Relaxed structures: AcPtI

One point defect at a time was put into a sheet of AcPtI: Ac vacancy; Pt vacancy; I-on-Pt antisite. The perfect cell has 24 atoms. Its lattice was held, and the atoms relaxed.

A sheet of AcPtI, relaxed in r2SCAN:
24
Lattice="9.1109 0 0 -4.5554 7.8903 0 0 0 21.5371" pbc="T T F"
I 3.417 0.658 6.544
I 7.972 0.658 6.544
I 1.139 4.603 6.544
I 5.694 4.603 6.544
Ac 1.139 1.973 8.779
Ac 5.694 1.973 8.779
Ac -1.139 5.918 8.779
Ac 3.417 5.918 8.779
Pt -1.139 3.288 10.41
Pt 3.417 3.288 10.41
Pt -3.417 7.233 10.41
Pt 1.139 7.233 10.41
Pt 3.417 0.658 11.127
Pt 7.972 0.658 11.127
Pt 1.139 4.603 11.127
Pt 5.694 4.603 11.127
Ac 1.139 1.973 12.758
Ac 5.694 1.973 12.758
Ac -1.139 5.918 12.758
Ac 3.417 5.918 12.758
I -1.139 3.288 14.993
I 3.417 3.288 14.993
I -3.417 7.233 14.993
I 1.139 7.233 14.993

A sheet of AcPtI, relaxed in PBEsol:
24
Lattice="9.0292 0 0 -4.5146 7.8196 0 0 0 21.5371" pbc="T T F"
I 3.386 0.652 6.616
I 7.901 0.652 6.616
I 1.129 4.561 6.616
I 5.643 4.561 6.616
Ac 1.129 1.955 8.815
Ac 5.643 1.955 8.815
Ac -1.129 5.865 8.815
Ac 3.386 5.865 8.815
Pt -1.129 3.258 10.447
Pt 3.386 3.258 10.447
Pt -3.386 7.168 10.447
Pt 1.129 7.168 10.447
Pt 3.386 0.652 11.09
Pt 7.901 0.652 11.09
Pt 1.129 4.561 11.09
Pt 5.643 4.561 11.09
Ac 1.129 1.955 12.722
Ac 5.643 1.955 12.722
Ac -1.129 5.865 12.722
Ac 3.386 5.865 12.722
I -1.129 3.258 14.921
I 3.386 3.258 14.921
I -3.386 7.168 14.921
I 1.129 7.168 14.921

A sheet of AcPtI, relaxed in r2SCAN+rVV10:
24
Lattice="9.0528 0 0 -4.5264 7.84 0 0 0 21.5371" pbc="T T F"
I 3.395 0.653 6.548
I 7.921 0.653 6.548
I 1.132 4.573 6.548
I 5.658 4.573 6.548
Ac 1.132 1.96 8.779
Ac 5.658 1.96 8.779
Ac -1.132 5.88 8.779
Ac 3.395 5.88 8.779
Pt -1.132 3.267 10.409
Pt 3.395 3.267 10.409
Pt -3.395 7.187 10.409
Pt 1.132 7.187 10.409
Pt 3.395 0.653 11.128
Pt 7.921 0.653 11.128
Pt 1.132 4.573 11.128
Pt 5.658 4.573 11.128
Ac 1.132 1.96 12.758
Ac 5.658 1.96 12.758
Ac -1.132 5.88 12.758
Ac 3.395 5.88 12.758
I -1.132 3.267 14.989
I 3.395 3.267 14.989
I -3.395 7.187 14.989
I 1.132 7.187 14.989

A neutral Ac vacancy in a sheet of AcPtI, 24-atom cell, spin-polarized, relaxed in r2SCAN:
23
Lattice="9.1109 0 0 -4.5554 7.8903 0 0 0 21.5371" pbc="T T F"
I 3.413 0.66 6.62
I 7.976 0.66 6.62
I 1.139 4.598 6.62
I 5.694 4.603 6.636
Ac 1.139 1.973 8.914
Ac 5.694 1.971 8.866
Ac -1.138 5.918 8.866
Ac 3.415 5.918 8.866
Pt -1.117 3.275 10.615
Pt 3.395 3.275 10.615
Pt -3.417 7.258 10.615
Pt 3.444 0.642 10.771
Pt 7.945 0.642 10.771
Pt 1.139 4.634 10.771
Pt 1.139 7.233 10.766
Pt 5.694 4.603 10.974
Ac 5.694 2.006 12.821
Ac -1.167 5.901 12.821
Ac 3.445 5.901 12.821
I -1.059 3.242 14.755
I 3.337 3.242 14.755
I -3.417 7.325 14.755
I 1.139 7.233 14.998

A neutral Ac vacancy in a sheet of AcPtI, 24-atom cell, spin-polarized, relaxed in PBEsol:
23
Lattice="9.0292 0 0 -4.5146 7.8196 0 0 0 21.5371" pbc="T T F"
I 3.364 0.664 6.684
I 7.923 0.664 6.684
I 1.129 4.536 6.684
I 5.643 4.561 6.67
Ac 5.643 1.956 8.881
Ac -1.13 5.864 8.881
Ac 3.387 5.864 8.881
Ac 1.129 1.955 8.958
Pt -1.112 3.248 10.671
Pt 3.369 3.248 10.671
Pt -3.386 7.187 10.671
Pt 3.407 0.64 10.764
Pt 7.88 0.639 10.764
Pt 1.129 4.586 10.764
Pt 1.129 7.168 10.757
Pt 5.643 4.561 10.888
Ac 5.643 1.981 12.787
Ac -1.151 5.852 12.787
Ac 3.408 5.852 12.787
I -1.044 3.209 14.686
I 3.302 3.209 14.686
I -3.386 7.265 14.686
I 1.129 7.168 14.941

A neutral Ac vacancy in a sheet of AcPtI, 24-atom cell, spin-polarized, relaxed in r2SCAN+rVV10:
23
Lattice="9.0528 0 0 -4.5264 7.84 0 0 0 21.5371" pbc="T T F"
I 3.386 0.658 6.627
I 7.93 0.658 6.627
I 1.132 4.564 6.627
I 5.658 4.573 6.633
Ac 1.132 1.96 8.917
Ac 5.658 1.959 8.868
Ac -1.131 5.88 8.868
Ac 3.394 5.88 8.868
Pt -1.113 3.256 10.63
Pt 3.376 3.256 10.63
Pt -3.395 7.208 10.63
Pt 3.413 0.643 10.779
Pt 7.903 0.643 10.779
Pt 1.132 4.595 10.779
Pt 1.132 7.187 10.761
Pt 5.658 4.573 10.965
Ac 5.658 1.985 12.819
Ac -1.153 5.867 12.819
Ac 3.417 5.867 12.819
I -1.02 3.202 14.727
I 3.283 3.202 14.727
I -3.395 7.316 14.727
I 1.132 7.187 15.005

A neutral Pt vacancy in a sheet of AcPtI, 24-atom cell, relaxed in r2SCAN:
23
Lattice="9.1109 0 0 -4.5554 7.8903 0 0 0 21.5371" pbc="T T F"
I 3.417 0.658 6.64
I 7.972 0.696 6.669
I 1.106 4.583 6.669
I 5.728 4.583 6.669
Ac 1.173 1.953 8.927
Ac 5.66 1.953 8.927
Ac 3.417 5.918 8.852
Ac -1.139 5.957 8.927
Pt 3.417 3.456 10.654
Pt -3.562 7.149 10.654
Pt 1.285 7.149 10.654
Pt 3.417 0.658 10.94
Pt 7.972 1.131 10.873
Pt 0.729 4.366 10.873
Pt 6.104 4.366 10.873
Ac 3.417 5.918 12.546
Ac 1.146 1.969 12.707
Ac 5.687 1.968 12.707
Ac -1.139 5.926 12.707
I -1.139 3.288 14.933
I 3.417 3.36 14.897
I -3.479 7.197 14.897
I 1.201 7.197 14.897

A neutral Pt vacancy in a sheet of AcPtI, 24-atom cell, relaxed in PBEsol:
23
Lattice="9.0292 0 0 -4.5146 7.8196 0 0 0 21.5371" pbc="T T F"
I 3.386 0.652 6.654
I 7.901 0.668 6.744
I 1.114 4.553 6.744
I 5.658 4.553 6.744
Ac 1.182 1.924 8.935
Ac 5.589 1.924 8.935
Ac -1.129 5.927 8.935
Ac 3.386 5.865 8.917
Pt 3.386 3.448 10.725
Pt -3.551 7.073 10.725
Pt 1.293 7.073 10.725
Pt 7.901 1.234 10.825
Pt 0.624 4.27 10.825
Pt 6.148 4.27 10.825
Pt 3.386 0.652 10.856
Ac 3.386 5.865 12.563
Ac 1.152 1.941 12.673
Ac 5.62 1.941 12.673
Ac -1.129 5.892 12.673
I -1.129 3.258 14.848
I 3.386 3.319 14.849
I -3.439 7.137 14.849
I 1.181 7.137 14.849

A neutral Pt vacancy in a sheet of AcPtI, 24-atom cell, relaxed in r2SCAN+rVV10:
23
Lattice="9.0528 0 0 -4.5264 7.84 0 0 0 21.5371" pbc="T T F"
I 3.395 0.653 6.62
I 7.921 0.682 6.677
I 1.107 4.559 6.677
I 5.683 4.559 6.677
Ac 1.173 1.936 8.92
Ac 5.617 1.936 8.92
Ac -1.132 5.928 8.92
Ac 3.395 5.88 8.874
Pt 3.395 3.444 10.683
Pt -3.548 7.098 10.683
Pt 1.285 7.098 10.683
Pt 3.395 0.653 10.911
Pt 7.921 1.191 10.852
Pt 0.666 4.304 10.852
Pt 6.124 4.304 10.852
Ac 3.395 5.88 12.555
Ac 1.149 1.95 12.704
Ac 5.64 1.95 12.704
Ac -1.132 5.9 12.704
I -1.132 3.267 14.92
I 3.395 3.338 14.902
I -3.457 7.151 14.902
I 1.194 7.151 14.902

A neutral I-on-Pt antisite in a sheet of AcPtI, 24-atom cell, spin-polarized, relaxed in r2SCAN:
24
Lattice="9.1109 0 0 -4.5554 7.8903 0 0 0 21.5371" pbc="T T F"
I 3.417 0.658 6.247
I 7.972 0.647 6.541
I 1.148 4.608 6.541
I 5.685 4.608 6.541
Ac 1.321 1.867 8.611
Ac 5.512 1.867 8.611
Ac -1.139 6.128 8.611
Ac 3.417 5.918 8.903
I -1.139 3.288 10.247
Pt 3.417 3.2 10.292
Pt -3.341 7.277 10.292
Pt 1.063 7.277 10.292
Pt 3.417 0.658 11.214
Pt 7.972 0.416 11.284
Pt 1.348 4.724 11.284
Pt 5.485 4.724 11.284
Ac 1.185 1.946 12.781
Ac 5.648 1.946 12.781
Ac -1.139 5.971 12.781
Ac 3.417 5.918 13.032
I -1.139 3.288 14.932
I 3.417 3.158 15.115
I -3.305 7.297 15.115
I 1.027 7.297 15.115

A neutral I-on-Pt antisite in a sheet of AcPtI, 24-atom cell, spin-polarized, relaxed in PBEsol:
24
Lattice="9.0292 0 0 -4.5146 7.8196 0 0 0 21.5371" pbc="T T F"
I 3.386 0.652 6.381
I 7.901 0.662 6.634
I 1.12 4.556 6.634
I 5.652 4.556 6.634
Ac 1.292 1.86 8.7
Ac 5.48 1.86 8.7
Ac -1.129 6.054 8.7
Ac 3.386 5.865 8.914
Pt 3.386 3.194 10.37
I -1.129 3.258 10.361
Pt -3.33 7.2 10.37
Pt 1.073 7.2 10.37
Pt 7.901 0.476 11.166
Pt 3.386 0.652 11.171
Pt 1.281 4.649 11.166
Pt 5.491 4.649 11.166
Ac 1.176 1.928 12.74
Ac 5.596 1.928 12.74
Ac -1.129 5.919 12.74
Ac 3.386 5.865 12.889
I -1.129 3.258 14.856
I 3.386 3.161 15.013
I -3.302 7.217 15.013
I 1.044 7.217 15.013

A neutral I-on-Pt antisite in a sheet of AcPtI, 24-atom cell, spin-polarized, relaxed in r2SCAN+rVV10:
24
Lattice="9.0528 0 0 -4.5264 7.84 0 0 0 21.5371" pbc="T T F"
I 3.395 0.653 6.264
I 7.921 0.643 6.546
I 1.141 4.578 6.546
I 5.649 4.578 6.546
Ac 1.307 1.859 8.62
Ac 5.483 1.859 8.62
Ac -1.132 6.083 8.62
Ac 3.395 5.88 8.895
Pt 3.395 3.183 10.296
I -1.132 3.267 10.266
Pt -3.322 7.228 10.296
Pt 1.059 7.228 10.296
Pt 3.395 0.653 11.219
Pt 7.921 0.427 11.27
Pt 1.328 4.687 11.27
Pt 5.462 4.687 11.27
Ac 1.173 1.936 12.779
Ac 5.617 1.936 12.779
Ac -1.132 5.927 12.779
Ac 3.395 5.88 13.015
I -1.132 3.267 14.936
I 3.395 3.143 15.104
I -3.288 7.248 15.104
I 1.025 7.248 15.104
